Relaxed structures: Ti4CrN5

In Ti4CrN5, every Ti atom was replaced by V, Zr or Hf. Each began in the structure of Ti4CrN5, and the atoms and the lattice relaxed within its symmetry.

Ti4CrN5 (I4/m), spin-polarized, relaxed in PBEsol (VASP):
{"group": "I4/m", "cell": {"a": 6.592, "c": 4.196}, "sites": [["Cr", "2a", 0, 0, 0], ["N", "2b", 0, 0, 0.5], ["N", "8h", 0.0993, 0.2989, 0], ["Ti", "8h", 0.1066, 0.3004, 0.5]]}

V4CrN5 (I4/m), spin-polarized, unstable to distortion according to a learned potential, relaxed in PBEsol (VASP):
{"group": "I4/m", "cell": {"a": 6.444, "c": 4.072}, "sites": [["Cr", "2a", 0, 0, 0], ["N", "2b", 0, 0, 0.5], ["N", "8h", 0.095, 0.3001, 0], ["V", "8h", 0.1055, 0.292, 0.5]]}

Zr4CrN5 (I4/m), spin-polarized, relaxed in PBEsol (VASP):
{"group": "I4/m", "cell": {"a": 7.076, "c": 4.517}, "sites": [["Cr", "2a", 0, 0, 0], ["N", "2b", 0, 0, 0.5], ["N", "8h", 0.096, 0.2904, 0], ["Zr", "8h", 0.1031, 0.2974, 0.5]]}

Hf4CrN5 (I4/m), spin-polarized, relaxed in r2SCAN (VASP):
{"group": "I4/m", "cell": {"a": 7.05, "c": 4.487}, "sites": [["Cr", "2a", 0, 0, 0], ["Hf", "8h", 0.1043, 0.2974, 0.5], ["N", "2b", 0, 0, 0.5], ["N", "8h", 0.0964, 0.2944, 0]]}

V4CrN5 (I4/m), held on the lattice of Ti4CrN5, spin-polarized, relaxed in r2SCAN (VASP):
{"group": "I4/m", "cell": {"a": 6.68, "c": 4.228}, "sites": [["Cr", "2a", 0, 0, 0], ["N", "2b", 0, 0, 0.5], ["N", "8h", 0.0977, 0.2969, 0], ["V", "8h", 0.0883, 0.3083, 0.5]]}

V4CrN5 (I4/m), held on the lattice of Ti4CrN5, spin-polarized, relaxed in PBEsol (VASP):
{"group": "I4/m", "cell": {"a": 6.592, "c": 4.196}, "sites": [["Cr", "2a", 0, 0, 0], ["N", "2b", 0, 0, 0.5], ["N", "8h", 0.0951, 0.2997, 0], ["V", "8h", 0.1075, 0.2898, 0.5]]}
